Relaxed structures: MgZn3O4

Hydrostatic pressure was applied to MgZn3O4. The atoms and the lattice relaxed at each pressure.

MgZn3O4 (P3m1), at 3 GPa, relaxed in PBEsol (VASP):
{"group": "P3m1", "cell": {"a": 3.229, "c": 20.585}, "sites": [["Mg", "1a", 0, 0, 0.6232], ["Mg", "1c", "2/3", "1/3", 0.4988], ["O", "1a", 0, 0, 0.2211], ["O", "1a", 0, 0, 0.4717], ["O", "1a", 0, 0, 0.7188], ["O", "1a", 0, 0, 0.9703], ["O", "1c", "2/3", "1/3", 0.0957], ["O", "1c", "2/3", "1/3", 0.3465], ["O", "1c", "2/3", "1/3", 0.5942], ["O", "1c", "2/3", "1/3", 0.8449], ["Zn", "1a", 0, 0, 0.1252], ["Zn", "1a", 0, 0, 0.3762], ["Zn", "1a", 0, 0, 0.8744], ["Zn", "1c", "2/3", "1/3", 0.2506], ["Zn", "1c", "2/3", "1/3", 0.7491], ["Zn", "1c", "2/3", "1/3", 0.9998]]}

MgZn3O4 (P3m1), at 6 GPa, relaxed in PBEsol (VASP):
{"group": "P3m1", "cell": {"a": 3.211, "c": 20.429}, "sites": [["Mg", "1a", 0, 0, 0.623], ["Mg", "1c", "2/3", "1/3", 0.4988], ["O", "1a", 0, 0, 0.2212], ["O", "1a", 0, 0, 0.472], ["O", "1a", 0, 0, 0.7187], ["O", "1a", 0, 0, 0.9703], ["O", "1c", "2/3", "1/3", 0.0958], ["O", "1c", "2/3", "1/3", 0.3467], ["O", "1c", "2/3", "1/3", 0.5943], ["O", "1c", "2/3", "1/3", 0.8448], ["Zn", "1a", 0, 0, 0.1252], ["Zn", "1a", 0, 0, 0.3763], ["Zn", "1a", 0, 0, 0.8742], ["Zn", "1c", "2/3", "1/3", 0.2506], ["Zn", "1c", "2/3", "1/3", 0.7489], ["Zn", "1c", "2/3", "1/3", 0.9997]]}

MgZn3O4 (P3m1), at 9 GPa, relaxed in PBEsol (VASP):
{"group": "P3m1", "cell": {"a": 3.195, "c": 20.278}, "sites": [["Mg", "1a", 0, 0, 0.6229], ["Mg", "1c", "2/3", "1/3", 0.4988], ["O", "1a", 0, 0, 0.2214], ["O", "1a", 0, 0, 0.4723], ["O", "1a", 0, 0, 0.7186], ["O", "1a", 0, 0, 0.9703], ["O", "1c", "2/3", "1/3", 0.0959], ["O", "1c", "2/3", "1/3", 0.3469], ["O", "1c", "2/3", "1/3", 0.5944], ["O", "1c", "2/3", "1/3", 0.8448], ["Zn", "1a", 0, 0, 0.1251], ["Zn", "1a", 0, 0, 0.3764], ["Zn", "1a", 0, 0, 0.874], ["Zn", "1c", "2/3", "1/3", 0.2506], ["Zn", "1c", "2/3", "1/3", 0.7486], ["Zn", "1c", "2/3", "1/3", 0.9996]]}

MgZn3O4 (P3m1), at 12 GPa, relaxed in PBEsol (VASP):
{"group": "P3m1", "cell": {"a": 3.18, "c": 20.133}, "sites": [["Mg", "1a", 0, 0, 0.6226], ["Mg", "1c", "2/3", "1/3", 0.4988], ["O", "1a", 0, 0, 0.2216], ["O", "1a", 0, 0, 0.4727], ["O", "1a", 0, 0, 0.7185], ["O", "1a", 0, 0, 0.9703], ["O", "1c", "2/3", "1/3", 0.096], ["O", "1c", "2/3", "1/3", 0.3472], ["O", "1c", "2/3", "1/3", 0.5945], ["O", "1c", "2/3", "1/3", 0.8447], ["Zn", "1a", 0, 0, 0.1251], ["Zn", "1a", 0, 0, 0.3765], ["Zn", "1a", 0, 0, 0.8738], ["Zn", "1c", "2/3", "1/3", 0.2507], ["Zn", "1c", "2/3", "1/3", 0.7483], ["Zn", "1c", "2/3", "1/3", 0.9994]]}
